Orthorhombic Pd6Cu2AuZn3 from first principles

Pd6Cu2AuZn3 was derived from Pd2AuZn (P4/mmm) by replacing 66.7% of the Au by Cu in an ordered pattern.

Method
The DFT code relaxed the cell in PBEsol, with the DFT code's soft PAW datasets, plane waves to 420 eV, Gaussian smearing of 0.1 eV. A copy was also relaxed with the machine-learned potential MACE-MPA-0.

Computing times, on virtual CPUs of a shared AMD EPYC server
Method | k-points | One run
PBEsol | 7×7×4 | 48 s on 1 CPU
r2SCAN | 7×7×4 | 60 s on 1 CPU
MACE-MPA-0 | n/a | under 1 s on 1 CPU
One run is the wall time to compute the 12-atom cell from scratch, at fixed geometry with those k-points, plus any analysis of its bands, orbitals and charges, which differs between methods.

PBEsol: This metal's shear constants change too much with the k-mesh or smearing to give. The density of states is a broadened average over interpolated bands, and can be 20% or more from the value at the Fermi level itself.

Structure
Orthorhombic, Cmmm (No. 65), with a = 4.147 Å, b = 12.479 Å, c = 6.424 Å
Zn 4j (0, 0.3332, 1/2), 2d (0, 0, 1/2)
Pd 8n (0, 0.1709, 0.256), 4l (0, 1/2, 0.267)
Cu 4i (0, 0.3353, 0)
Au 2a (0, 0, 0)

Stability
At 0 K, PBEsol finds no imaginary vibration at the zone centre.

Properties
Formation energy (eV/atom): PBEsol gives −0.362, MACE-MPA-0 gives −0.362
Volume per atom (Å³): PBEsol gives 13.85, MACE-MPA-0 gives 14.67
Bulk modulus (GPa): PBEsol gives 176, MACE-MPA-0 gives 140
Density of states within 0.4 eV of E_F (states/eV per atom): PBEsol gives 0.27

It has no band gap in PBEsol.